Relaxed structures: RuSi

In RuSi, one Ru atom in 16 was replaced by Cl, Sr or Y. All runs used one cell of 32 atoms, in which the atoms and the lattice relaxed.

Cl substituting for Ru in RuSi (P213), 1 in 16, relaxed in r2SCAN (VASP):
{"group": "R3", "cell": {"a": 13.299, "c": 8.258}, "sites": [["Cl", "3a", 0, 0, 0.0298], ["Ru", "9b", 0.0041, 0.1278, 0.6318], ["Ru", "9b", 0.0049, 0.4978, 0.1231], ["Ru", "9b", 0.0076, 0.6324, 0.6289], ["Ru", "9b", 0.0366, 0.2023, 0.9695], ["Ru", "9b", 0.1777, 0.4622, 0.9723], ["Si", "3a", 0, 0, 0.4017], ["Si", "9b", 0.0523, 0.3529, 0.2021], ["Si", "9b", 0.0542, 0.8598, 0.217], ["Si", "9b", 0.1428, 0.6965, 0.1915], ["Si", "9b", 0.1523, 0.1338, 0.8337], ["Si", "9b", 0.1651, 0.335, 0.7529]]}

Cl substituting for Ru in RuSi (P213), 1 in 16, relaxed in PBEsol (VASP):
{"group": "R3", "cell": {"a": 13.247, "c": 8.217}, "sites": [["Cl", "3a", 0, 0, 0.0354], ["Ru", "9b", 0.0048, 0.498, 0.1207], ["Ru", "9b", 0.0056, 0.1285, 0.6318], ["Ru", "9b", 0.0091, 0.6325, 0.6297], ["Ru", "9b", 0.035, 0.202, 0.9696], ["Ru", "9b", 0.1782, 0.4627, 0.9724], ["Si", "3a", 0, 0, 0.4011], ["Si", "9b", 0.0518, 0.3524, 0.2015], ["Si", "9b", 0.0533, 0.8587, 0.2144], ["Si", "9b", 0.1429, 0.697, 0.1927], ["Si", "9b", 0.1509, 0.1316, 0.8365], ["Si", "9b", 0.1649, 0.3346, 0.7517]]}

Sr substituting for Ru in RuSi (P213), 1 in 16, relaxed in r2SCAN (VASP):
{"group": "R3", "cell": {"a": 13.453, "c": 8.361}, "sites": [["Ru", "9b", 0.0009, 0.5005, 0.1245], ["Ru", "9b", 0.0029, 0.1277, 0.6306], ["Ru", "9b", 0.0404, 0.707, 0.9568], ["Ru", "9b", 0.0406, 0.2111, 0.9535], ["Ru", "9b", 0.1695, 0.4623, 0.9748], ["Si", "3a", 0, 0, 0.4272], ["Si", "9b", 0.0493, 0.357, 0.2013], ["Si", "9b", 0.0826, 0.8526, 0.1991], ["Si", "9b", 0.1446, 0.6929, 0.1894], ["Si", "9b", 0.1461, 0.1248, 0.8424], ["Si", "9b", 0.169, 0.3444, 0.751], ["Sr", "3a", 0, 0, 0.1029]]}

Sr substituting for Ru in RuSi (P213), 1 in 16, relaxed in PBEsol (VASP):
{"group": "R3", "cell": {"a": 13.359, "c": 8.287}, "sites": [["Ru", "9b", 0.0023, 0.1274, 0.6298], ["Ru", "9b", 0.0033, 0.4985, 0.1207], ["Ru", "9b", 0.0077, 0.6312, 0.6321], ["Ru", "9b", 0.0394, 0.212, 0.9554], ["Ru", "9b", 0.1772, 0.4644, 0.9704], ["Si", "3a", 0, 0, 0.419], ["Si", "9b", 0.0513, 0.3528, 0.1966], ["Si", "9b", 0.0662, 0.8515, 0.2095], ["Si", "9b", 0.1428, 0.6935, 0.193], ["Si", "9b", 0.1492, 0.1283, 0.8404], ["Si", "9b", 0.1696, 0.3422, 0.7494], ["Sr", "3a", 0, 0, 0.089]]}

Y substituting for Ru in RuSi (P213), 1 in 16, relaxed in r2SCAN (VASP):
{"group": "R3", "cell": {"a": 13.379, "c": 8.317}, "sites": [["Ru", "9b", 0.001, 0.1272, 0.6272], ["Ru", "9b", 0.0032, 0.4981, 0.122], ["Ru", "9b", 0.0073, 0.6298, 0.6318], ["Ru", "9b", 0.0397, 0.2073, 0.9575], ["Ru", "9b", 0.1758, 0.4636, 0.9654], ["Si", "3a", 0, 0, 0.4209], ["Si", "9b", 0.0525, 0.3536, 0.1951], ["Si", "9b", 0.0651, 0.8504, 0.2089], ["Si", "9b", 0.1415, 0.6938, 0.1938], ["Si", "9b", 0.1476, 0.1244, 0.8432], ["Si", "9b", 0.1691, 0.3393, 0.7495], ["Y", "3a", 0, 0, 0.0955]]}

Y substituting for Ru in RuSi (P213), 1 in 16, relaxed in PBEsol (VASP):
{"group": "R3", "cell": {"a": 13.326, "c": 8.273}, "sites": [["Ru", "9b", 0.0024, 0.1282, 0.6278], ["Ru", "9b", 0.0031, 0.4978, 0.1198], ["Ru", "9b", 0.0091, 0.6311, 0.6328], ["Ru", "9b", 0.0388, 0.2076, 0.9586], ["Ru", "9b", 0.1776, 0.4642, 0.9656], ["Si", "3a", 0, 0, 0.4196], ["Si", "9b", 0.0522, 0.3528, 0.1951], ["Si", "9b", 0.0627, 0.8502, 0.2094], ["Si", "9b", 0.1419, 0.6938, 0.1941], ["Si", "9b", 0.1472, 0.1245, 0.8436], ["Si", "9b", 0.1689, 0.3387, 0.7486], ["Y", "3a", 0, 0, 0.0947]]}
